Trigonal Pd5Co2SiGe3 from first principles

Pd5Co2SiGe3 was built from Ni5Co2SiGe3 (P3m1; itself made from Ni7Ge4 by substitution) by replacing Ni by Pd.

How was it computed?
We optimised the atoms and lattice with plane-wave PBEsol in VASP, keeping the symmetry. For comparison we relaxed it with the machine-learned potential MACE-MPA-0.

Computing times, on virtual CPUs of a shared Intel Xeon server
Method | k-points | One run
PBEsol (VASP) | 9×9×3 | not given
v2-sregTM (VASP) | 9×9×3 | not given
r2SCAN (GPAW) | 9×9×3 | 3.7 min on 8 CPUs
MACE-MPA-0 | n/a | under 1 s on 1 CPU
One run is the wall time to compute the 11-atom cell from scratch, at fixed geometry with those k-points, plus any analysis of its bands, orbitals and charges, which differs between methods.

A machine-learned potential finds that this structure, once disturbed, distorts and gains at least 86 meV per atom. The properties listed below are for a state with no moment on Co. The density of states is a broadened average over interpolated bands, and can be 20% or more from the value at the Fermi level itself.

Where are the atoms?
The crystal is trigonal (P3m1). Its primitive cell in POSCAR format:
Pd5Co2SiGe3
1.0
3.5048 2.0235 0
-3.5048 2.0235 0
0 0 11.1127
Si Co Pd Ge
1 2 5 3
Direct
0.3333 0.6667 0.9969
0 0 0.6238
0.6667 0.3333 0.5017
0 0 0.3781
0 0 0.8815
0 0 0.1092
0.3333 0.6667 0.2299
0.3333 0.6667 0.7613
0.6667 0.3333 0.2824
0.6667 0.3333 0.7142
0.3333 0.6667 0.521

What is known of its stability?
At 0 K, MACE-MPA-0 finds a vibration that is very soft or unstable.

What does the calculation predict?
Property | Method and value
Formation energy (eV/atom) | PBEsol gives −0.313, MACE-MPA-0 gives −0.268
Volume per atom (Å³) | PBEsol gives 14.33, MACE-MPA-0 gives 15.05
Density of states within 0.4 eV of E_F (states/eV per atom) | PBEsol gives 0.57

It has no band gap in PBEsol, and the states at the Fermi level are mainly Co d and Pd d.